In8As3PSb4 (P3m1)

This crystal was built from Ga2AsSb (P3m1; itself made from GaAs by substitution) by replacing Ga by In, then replacing 25% of the As by P in an ordered pattern.

PBEsol: plane-wave DFT (VASP), gave the structure
PET-OMAD-S: machine-learned potential, relaxed for itself

Computing times, on virtual CPUs of a shared server
Method | k-points | One run
PBEsol (VASP) | 4×4×4 | 3.1 min on 8 CPUs
PET-OMAD-S | n/a | under 1 s on 1 CPU
One run is the wall time to compute the 16-atom cell from scratch, at fixed geometry with those k-points, plus any analysis of its bands, orbitals and charges, which differs between methods.

The formation energy's elemental references include orthorhombic P.

Trigonal, P3m1 (No. 156), with a = 8.859 Å, c = 7.297 Å
In 3d (0.1631, 0.3263, 0.984), 1c (2/3, 1/3, 0.983), 1a (0, 0, 0.527), 3d (0.0003, 0.5002, 0.513)
P 1a (0, 0, 0.878)
As 3d (0.0011, 0.5005, 0.875)
Sb 3d (0.1651, 0.3302, 0.372), 1c (2/3, 1/3, 0.370)

Method | Formation energy (eV/atom) | Volume per atom (Å³) | Bulk modulus (GPa)
PBEsol | −0.095 | 31.00 | n/a
PET-OMAD-S | −0.105 | 30.96 | 46

It has no band gap in PBEsol.

At 0 K, PET-OMAD-S finds no imaginary vibration at the zone centre.